Relaxed structures: ScGaAl6N8

One point defect at a time was put into ScGaAl6N8: N vacancy (site 4 of 8); Ga-on-Al antisite (site 2 of 6). The perfect cell has 32 atoms. Its lattice was held, and the atoms relaxed.

ScGaAl6N8 (Pm), relaxed in r2SCAN:
{"group": "Pm", "cell": {"a": 5.041, "b": 3.161, "c": 11.019, "beta": 90.19}, "sites": [["Al", "1a", 0.0024, 0, 0.6653], ["Al", "1a", 0.5043, 0, 0.8239], ["Al", "1a", 0.9968, 0, 0.171], ["Al", "1b", 0.0019, 0.5, 0.9103], ["Al", "1b", 0.5019, 0.5, 0.5857], ["Al", "1b", 0.9996, 0.5, 0.4201], ["Ga", "1a", 0.498, 0, 0.3429], ["N", "1a", 0.1098, 0, 0.3366], ["N", "1a", 0.1249, 0, 0.8304], ["N", "1a", 0.6229, 0, 0.6625], ["N", "1a", 0.6264, 0, 0.1801], ["N", "1b", 0.0868, 0.5, 0.0814], ["N", "1b", 0.1224, 0.5, 0.5844], ["N", "1b", 0.6247, 0.5, 0.4259], ["N", "1b", 0.6271, 0.5, 0.8988], ["Sc", "1b", 0.5101, 0.5, 0.0805]]}

ScGaAl6N8 (Pm), relaxed in PBEsol:
{"group": "Pm", "cell": {"a": 5.037, "b": 3.165, "c": 11.03, "beta": 90.18}, "sites": [["Al", "1a", 0.0023, 0, 0.6654], ["Al", "1a", 0.5043, 0, 0.8244], ["Al", "1a", 0.998, 0, 0.1707], ["Al", "1b", 0.0025, 0.5, 0.9105], ["Al", "1b", 0.5016, 0.5, 0.5858], ["Al", "1b", 0.9998, 0.5, 0.4199], ["Ga", "1a", 0.498, 0, 0.3426], ["N", "1a", 0.1098, 0, 0.3365], ["N", "1a", 0.1243, 0, 0.8305], ["N", "1a", 0.6223, 0, 0.6626], ["N", "1a", 0.6256, 0, 0.1796], ["N", "1b", 0.0889, 0.5, 0.0813], ["N", "1b", 0.1217, 0.5, 0.5844], ["N", "1b", 0.6239, 0.5, 0.4255], ["N", "1b", 0.6264, 0.5, 0.8998], ["Sc", "1b", 0.5104, 0.5, 0.0806]]}

ScGaAl6N8 (Pm), relaxed in r2SCAN+rVV10:
{"group": "Pm", "cell": {"a": 5.033, "b": 3.157, "c": 11.006, "beta": 90.2}, "sites": [["Al", "1a", 0.0024, 0, 0.6653], ["Al", "1a", 0.5043, 0, 0.8239], ["Al", "1a", 0.9971, 0, 0.171], ["Al", "1b", 0.0021, 0.5, 0.9103], ["Al", "1b", 0.5018, 0.5, 0.5857], ["Al", "1b", 0.9997, 0.5, 0.4201], ["Ga", "1a", 0.4979, 0, 0.3429], ["N", "1a", 0.1097, 0, 0.3366], ["N", "1a", 0.1248, 0, 0.8304], ["N", "1a", 0.6228, 0, 0.6624], ["N", "1a", 0.6263, 0, 0.1802], ["N", "1b", 0.0868, 0.5, 0.0814], ["N", "1b", 0.1223, 0.5, 0.5844], ["N", "1b", 0.6246, 0.5, 0.4259], ["N", "1b", 0.6271, 0.5, 0.8988], ["Sc", "1b", 0.5103, 0.5, 0.0805]]}

A neutral N vacancy (site 4 of 8) in ScGaAl6N8 (Pm), 32-atom cell, spin-polarized, relaxed in r2SCAN:
31
Lattice="-5.041 3.1613 -0.0086 5.041 3.1613 0.0086 -0.0185 3.1613 -11.0191" pbc="T T T"
Al -0.015 4.742 -10.03
Al -0.021 7.903 -10.026
N -1.909 4.742 -9.898
N -1.911 7.903 -9.914
N 0.6 3.16 -9.133
Al -2.526 6.329 -9.081
N 0.6 6.324 -9.133
Al 2.515 6.316 -9.073
Al -0.013 3.164 -7.32
N -1.926 6.335 -7.281
Al -0.013 6.32 -7.32
N 3.115 6.31 -7.273
N -4.463 4.742 -6.428
Al -2.527 4.742 -6.441
N 0.603 4.742 -6.42
Al 2.505 4.742 -6.382
N -1.905 4.742 -4.7
Al 0.087 1.581 -4.592
Al -0.021 4.742 -4.616
Ga -2.472 3.071 -3.869
Ga 2.569 3.251 -3.861
N 0.551 3.168 -3.706
N 0.551 6.316 -3.706
N -1.888 3.143 -2.025
N 3.153 3.179 -2.016
Al -0.02 3.153 -1.883
Al -0.02 6.331 -1.883
N 0.448 1.581 -0.889
Sc -2.448 4.742 -0.928
N 0.411 4.742 -0.894
Sc 2.552 4.742 -0.902

A neutral N vacancy (site 4 of 8) in ScGaAl6N8 (Pm), 32-atom cell, spin-polarized, relaxed in PBEsol:
31
Lattice="-5.0375 3.1655 -0.0082 5.0375 3.1655 0.0082 -0.0176 3.1655 -11.0296" pbc="T T T"
Al -0.009 4.748 -10.043
Al -0.016 7.914 -10.037
N -1.909 4.748 -9.918
N -1.912 7.914 -9.933
N 0.598 3.165 -9.142
Al -2.522 6.338 -9.094
N 0.598 6.332 -9.142
Al 2.515 6.324 -9.086
Al -0.012 3.169 -7.327
N -1.927 6.342 -7.288
Al -0.012 6.327 -7.327
N 3.111 6.32 -7.28
N -4.467 4.748 -6.433
Al -2.53 4.748 -6.447
N 0.603 4.748 -6.425
Al 2.509 4.748 -6.385
N -1.91 4.748 -4.699
Al 0.072 1.583 -4.595
Al -0.023 4.748 -4.619
Ga -2.473 3.074 -3.867
Ga 2.565 3.257 -3.859
N 0.552 3.173 -3.71
N 0.552 6.323 -3.71
N -1.889 3.146 -2.021
N 3.148 3.185 -2.013
Al -0.012 3.155 -1.882
Al -0.012 6.341 -1.882
N 0.463 1.583 -0.89
Sc -2.439 4.748 -0.929
N 0.419 4.748 -0.895
Sc 2.55 4.748 -0.903

A neutral N vacancy (site 4 of 8) in ScGaAl6N8 (Pm), 32-atom cell, spin-polarized, relaxed in r2SCAN+rVV10:
31
Lattice="-5.0325 3.1573 -0.0087 5.0325 3.1573 0.0087 -0.0187 3.1573 -11.0061" pbc="T T T"
Al -0.014 4.736 -10.018
Al -0.021 7.893 -10.014
N -1.906 4.736 -9.887
N -1.909 7.893 -9.903
N 0.599 3.156 -9.122
Al -2.522 6.322 -9.07
N 0.599 6.316 -9.122
Al 2.511 6.308 -9.062
Al -0.013 3.16 -7.311
N -1.923 6.327 -7.272
Al -0.013 6.312 -7.311
N 3.109 6.303 -7.263
N -4.458 4.736 -6.42
Al -2.525 4.736 -6.434
N 0.602 4.736 -6.412
Al 2.503 4.736 -6.371
N -1.904 4.736 -4.694
Al 0.082 1.579 -4.587
Al -0.022 4.736 -4.61
Ga -2.468 3.066 -3.866
Ga 2.564 3.248 -3.857
N 0.551 3.164 -3.702
N 0.551 6.308 -3.702
N -1.885 3.139 -2.025
N 3.148 3.176 -2.016
Al -0.018 3.149 -1.881
Al -0.018 6.323 -1.881
N 0.448 1.579 -0.888
Sc -2.442 4.736 -0.927
N 0.41 4.736 -0.893
Sc 2.549 4.736 -0.9

A neutral Ga-on-Al antisite (site 2 of 6) in ScGaAl6N8 (Pm), 32-atom cell, relaxed in r2SCAN:
32
Lattice="-5.041 3.1613 -0.0086 5.041 3.1613 0.0086 -0.0185 3.1613 -11.0191" pbc="T T T"
Al -0.005 4.742 -10.029
Al -0.007 7.903 -10.034
N -1.894 4.742 -9.907
N -1.895 7.903 -9.907
N 0.617 3.159 -9.155
N 0.617 6.325 -9.155
Al -2.513 6.322 -9.085
Al 2.528 6.323 -9.077
Al -0.001 3.159 -7.343
N -1.91 6.32 -7.306
Al -0.001 6.325 -7.343
N 3.131 6.325 -7.297
N -4.444 4.742 -6.452
Al -2.532 4.742 -6.468
N 0.624 4.742 -6.487
Al 2.529 4.742 -6.455
N -1.95 4.742 -4.7
N 3.139 4.742 -4.688
Al -0.01 1.581 -4.631
Ga -0.016 4.742 -4.631
Ga -2.538 3.157 -3.775
Ga 2.503 3.165 -3.767
N 0.559 3.129 -3.682
N 0.559 6.355 -3.682
N -1.883 3.16 -1.983
N 3.158 3.162 -1.974
Al -0.019 3.158 -1.871
Al -0.019 6.326 -1.871
N 0.439 1.581 -0.886
Sc -2.47 4.742 -0.89
N 0.437 4.742 -0.895
Sc 2.57 4.742 -0.88

A neutral Ga-on-Al antisite (site 2 of 6) in ScGaAl6N8 (Pm), 32-atom cell, relaxed in PBEsol:
32
Lattice="-5.0375 3.1655 -0.0082 5.0375 3.1655 0.0082 -0.0176 3.1655 -11.0296" pbc="T T T"
Al -0.001 4.748 -10.041
Al -0.002 7.914 -10.045
N -1.895 4.748 -9.926
N -1.896 7.914 -9.926
N 0.614 3.163 -9.164
N 0.614 6.333 -9.164
Al -2.51 6.331 -9.099
Al 2.527 6.331 -9.09
Al -0.001 3.163 -7.35
N -1.912 6.328 -7.314
Al -0.001 6.333 -7.35
N 3.126 6.334 -7.305
N -4.443 4.748 -6.458
Al -2.531 4.748 -6.475
N 0.62 4.748 -6.489
Al 2.526 4.748 -6.461
N -1.951 4.748 -4.7
N 3.135 4.748 -4.688
Al -0.008 1.583 -4.633
Ga -0.016 4.748 -4.634
Ga -2.536 3.161 -3.775
Ga 2.502 3.17 -3.767
N 0.558 3.136 -3.686
N 0.558 6.361 -3.686
N -1.886 3.164 -1.979
N 3.152 3.167 -1.971
Al -0.013 3.162 -1.87
Al -0.013 6.334 -1.87
N 0.45 1.583 -0.887
Sc -2.466 4.748 -0.892
N 0.447 4.748 -0.895
Sc 2.569 4.748 -0.882

A neutral Ga-on-Al antisite (site 2 of 6) in ScGaAl6N8 (Pm), 32-atom cell, relaxed in r2SCAN+rVV10:
32
Lattice="-5.0325 3.1573 -0.0087 5.0325 3.1573 0.0087 -0.0187 3.1573 -11.0061" pbc="T T T"
Al -0.005 4.736 -10.017
Al -0.006 7.893 -10.022
N -1.891 4.736 -9.895
N -1.892 7.893 -9.896
N 0.615 3.155 -9.144
Al -2.509 6.314 -9.075
N 0.615 6.317 -9.144
Al 2.524 6.315 -9.066
Al -0.001 3.155 -7.334
N -1.908 6.312 -7.297
Al -0.001 6.317 -7.334
N 3.125 6.317 -7.288
Al -2.528 4.736 -6.461
N 0.622 4.736 -6.478
N -4.437 4.736 -6.445
Al 2.524 4.736 -6.447
N -1.947 4.736 -4.694
N 3.133 4.736 -4.682
Al -0.01 1.579 -4.625
Ga -0.016 4.736 -4.626
Ga -2.534 3.153 -3.771
Ga 2.498 3.161 -3.763
N 0.557 3.125 -3.678
N 0.557 6.347 -3.678
N -1.88 3.156 -1.982
N 3.152 3.158 -1.973
Al -0.018 3.154 -1.869
Al -0.018 6.318 -1.869
N 0.439 1.579 -0.885
Sc -2.465 4.736 -0.889
N 0.436 4.736 -0.893
Sc 2.566 4.736 -0.878
